Relaxed structures: GeSi3

In GeSi3, one Si atom in 24 (site 3 of 4) was replaced by P, Co or Sn. All runs used one cell of 32 atoms, in which the atoms and the lattice relaxed.

GeSi3 (P-4m2), relaxed in r2SCAN+rVV10:
{"group": "P-4m2", "cell": {"a": 3.88, "c": 10.947}, "sites": [["Ge", "2g", 0, 0.5, 0.3732], ["Si", "1b", 0.5, 0.5, 0], ["Si", "1c", 0.5, 0.5, 0.5], ["Si", "2e", 0, 0, 0.2457], ["Si", "2g", 0, 0.5, 0.8768]]}

P substituting for Si (site 3 of 4) in GeSi3 (P-4m2), 1 in 24, relaxed in r2SCAN:
{"group": "I-4m2", "cell": {"a": 7.805, "c": 21.611}, "sites": [["Ge", "8i", 0, 0.2485, 0.8128], ["Ge", "8i", 0, 0.2534, 0.3152], ["P", "2a", 0, 0, 0], ["Si", "2b", 0, 0, 0.5], ["Si", "2c", 0, 0.5, 0.25], ["Si", "2d", 0, 0.5, 0.75], ["Si", "4e", 0, 0, 0.2522], ["Si", "4f", 0, 0.5, 0.5011], ["Si", "8i", 0, 0.2499, 0.06], ["Si", "8i", 0, 0.2501, 0.5616], ["Si", "16j", 0.2472, 0.249, 0.8782]]}

P substituting for Si (site 3 of 4) in GeSi3 (P-4m2), 1 in 24, relaxed in PBEsol:
{"group": "I-4m2", "cell": {"a": 7.799, "c": 21.537}, "sites": [["Ge", "8i", 0, 0.2481, 0.8126], ["Ge", "8i", 0, 0.2539, 0.3155], ["P", "2a", 0, 0, 0], ["Si", "2b", 0, 0, 0.5], ["Si", "2c", 0, 0.5, 0.25], ["Si", "2d", 0, 0.5, 0.75], ["Si", "4e", 0, 0, 0.2527], ["Si", "4f", 0, 0.5, 0.5011], ["Si", "8i", 0, 0.2495, 0.0599], ["Si", "8i", 0, 0.25, 0.5615], ["Si", "16j", 0.2467, 0.2488, 0.8784]]}

P substituting for Si (site 3 of 4) in GeSi3 (P-4m2), 1 in 24, relaxed in r2SCAN+rVV10:
{"group": "I-4m2", "cell": {"a": 7.791, "c": 21.556}, "sites": [["Ge", "8i", 0, 0.2484, 0.8127], ["Ge", "8i", 0, 0.2535, 0.3152], ["P", "2a", 0, 0, 0], ["Si", "2b", 0, 0, 0.5], ["Si", "2c", 0, 0.5, 0.25], ["Si", "2d", 0, 0.5, 0.75], ["Si", "4e", 0, 0, 0.2523], ["Si", "4f", 0, 0.5, 0.5011], ["Si", "8i", 0, 0.2498, 0.06], ["Si", "8i", 0, 0.2501, 0.5616], ["Si", "16j", 0.2471, 0.2489, 0.8781]]}

Co substituting for Si (site 3 of 4) in GeSi3 (P-4m2), 1 in 24, spin-polarized, relaxed in r2SCAN:
{"group": "I-4m2", "cell": {"a": 7.776, "c": 21.73}, "sites": [["Co", "2a", 0, 0, 0], ["Ge", "8i", 0, 0.2489, 0.8134], ["Ge", "8i", 0, 0.2523, 0.3147], ["Si", "2b", 0, 0, 0.5], ["Si", "2c", 0, 0.5, 0.25], ["Si", "2d", 0, 0.5, 0.75], ["Si", "4e", 0, 0, 0.2513], ["Si", "4f", 0, 0.5, 0.5006], ["Si", "8i", 0, 0.2426, 0.0572], ["Si", "8i", 0, 0.2502, 0.5618], ["Si", "16j", 0.2469, 0.248, 0.1214]]}

Co substituting for Si (site 3 of 4) in GeSi3 (P-4m2), 1 in 24, spin-polarized, relaxed in PBEsol:
{"group": "I-4m2", "cell": {"a": 7.76, "c": 21.632}, "sites": [["Co", "2a", 0, 0, 0], ["Ge", "8i", 0, 0.2485, 0.8132], ["Ge", "8i", 0, 0.253, 0.3152], ["Si", "2b", 0, 0, 0.5], ["Si", "2c", 0, 0.5, 0.25], ["Si", "2d", 0, 0.5, 0.75], ["Si", "4e", 0, 0, 0.2519], ["Si", "4f", 0, 0.5, 0], ["Si", "8i", 0, 0.2378, 0.0562], ["Si", "8i", 0, 0.2507, 0.5616], ["Si", "16j", 0.2462, 0.2471, 0.121]]}

Co substituting for Si (site 3 of 4) in GeSi3 (P-4m2), 1 in 24, spin-polarized, relaxed in r2SCAN+rVV10:
{"group": "I-4m2", "cell": {"a": 7.759, "c": 21.676}, "sites": [["Co", "2a", 0, 0, 0], ["Ge", "8i", 0, 0.2488, 0.8133], ["Ge", "8i", 0, 0.2525, 0.3147], ["Si", "2b", 0, 0, 0.5], ["Si", "2c", 0, 0.5, 0.25], ["Si", "2d", 0, 0.5, 0.75], ["Si", "4e", 0, 0, 0.2514], ["Si", "4f", 0, 0.5, 0.5006], ["Si", "8i", 0, 0.2421, 0.0571], ["Si", "8i", 0, 0.2502, 0.5618], ["Si", "16j", 0.2468, 0.2478, 0.1214]]}

Sn substituting for Si (site 3 of 4) in GeSi3 (P-4m2), 1 in 24, relaxed in r2SCAN:
{"group": "I-4m2", "cell": {"a": 7.824, "c": 22.073}, "sites": [["Ge", "8i", 0, 0.2456, 0.3112], ["Ge", "8i", 0, 0.2517, 0.8144], ["Si", "2b", 0, 0, 0.5], ["Si", "2c", 0, 0.5, 0.25], ["Si", "2d", 0, 0.5, 0.75], ["Si", "4e", 0, 0, 0.2471], ["Si", "4f", 0, 0.5, 0.0004], ["Si", "8i", 0, 0.2491, 0.5612], ["Si", "8i", 0, 0.2652, 0.0663], ["Si", "16j", 0.2464, 0.2465, 0.3759], ["Sn", "2a", 0, 0, 0]]}

Sn substituting for Si (site 3 of 4) in GeSi3 (P-4m2), 1 in 24, relaxed in PBEsol:
{"group": "I-4m2", "cell": {"a": 7.814, "c": 22.024}, "sites": [["Ge", "8i", 0, 0.2454, 0.3112], ["Ge", "8i", 0, 0.252, 0.8146], ["Si", "2b", 0, 0, 0.5], ["Si", "2c", 0, 0.5, 0.25], ["Si", "2d", 0, 0.5, 0.75], ["Si", "4e", 0, 0, 0.2468], ["Si", "4f", 0, 0.5, 0.0003], ["Si", "8i", 0, 0.249, 0.5611], ["Si", "8i", 0, 0.2654, 0.0663], ["Si", "16j", 0.2462, 0.2463, 0.3761], ["Sn", "2a", 0, 0, 0]]}

Sn substituting for Si (site 3 of 4) in GeSi3 (P-4m2), 1 in 24, relaxed in r2SCAN+rVV10:
{"group": "I-4m2", "cell": {"a": 7.808, "c": 22.025}, "sites": [["Ge", "8i", 0, 0.2456, 0.3111], ["Ge", "8i", 0, 0.2518, 0.8144], ["Si", "2b", 0, 0, 0.5], ["Si", "2c", 0, 0.5, 0.25], ["Si", "2d", 0, 0.5, 0.75], ["Si", "4e", 0, 0, 0.247], ["Si", "4f", 0, 0.5, 0.0003], ["Si", "8i", 0, 0.2491, 0.5612], ["Si", "8i", 0, 0.2652, 0.0663], ["Si", "16j", 0.2463, 0.2465, 0.3759], ["Sn", "2a", 0, 0, 0]]}
